Relaxed structures: LiH

In LiH, a fraction x of the Li atoms was replaced by Na. Every composition used one cell of 8 atoms with 4 of these sites, and the atoms and the lattice relaxed.

LiH (Fm-3m), relaxed in MS2 (GPAW):
{"group": "Fm-3m", "cell": {"a": 3.984}, "sites": [["H", "4b", 0, 0, 0.5], ["Li", "4a", 0, 0, 0]]}

NaLi3H4 (Pm-3m), relaxed in PBEsol (VASP):
{"group": "Pm-3m", "cell": {"a": 4.248}, "sites": [["H", "1b", 0.5, 0.5, 0.5], ["H", "3d", 0, 0, 0.5], ["Li", "3c", 0, 0.5, 0.5], ["Na", "1a", 0, 0, 0]]}

NaLi3H4 (Pm-3m), relaxed in MS2 (GPAW):
{"group": "Pm-3m", "cell": {"a": 4.242}, "sites": [["H", "1b", 0.5, 0.5, 0.5], ["H", "3d", 0, 0, 0.5], ["Li", "3c", 0, 0.5, 0.5], ["Na", "1a", 0, 0, 0]]}

NaLiH2 (P4/mmm), relaxed in MS2 (GPAW):
{"group": "P4/mmm", "cell": {"a": 3.147, "c": 4.436}, "sites": [["H", "1b", 0, 0, 0.5], ["H", "1c", 0.5, 0.5, 0], ["Li", "1d", 0.5, 0.5, 0.5], ["Na", "1a", 0, 0, 0]]}

Na3LiH4 (Pm-3m), unstable to distortion according to a learned potential, relaxed in PBEsol (VASP):
{"group": "Pm-3m", "cell": {"a": 4.637}, "sites": [["H", "1a", 0, 0, 0], ["H", "3c", 0, 0.5, 0.5], ["Li", "1b", 0.5, 0.5, 0.5], ["Na", "3d", 0, 0, 0.5]]}

Na3LiH4 (Pm-3m), unstable to distortion according to a learned potential, relaxed in PBE (Quantum ESPRESSO):
{"group": "Pm-3m", "cell": {"a": 4.684}, "sites": [["H", "1a", 0, 0, 0], ["H", "3c", 0, 0.5, 0.5], ["Li", "1b", 0.5, 0.5, 0.5], ["Na", "3d", 0, 0, 0.5]]}

Na3LiH4 (Pm-3m), unstable to distortion according to a learned potential, relaxed in MS2 (GPAW):
{"group": "Pm-3m", "cell": {"a": 4.617}, "sites": [["H", "1a", 0, 0, 0], ["H", "3c", 0, 0.5, 0.5], ["Li", "1b", 0.5, 0.5, 0.5], ["Na", "3d", 0, 0, 0.5]]}

NaH (Fm-3m), relaxed in MS2 (GPAW):
{"group": "Fm-3m", "cell": {"a": 4.768}, "sites": [["H", "4b", 0, 0, 0.5], ["Na", "4a", 0, 0, 0]]}
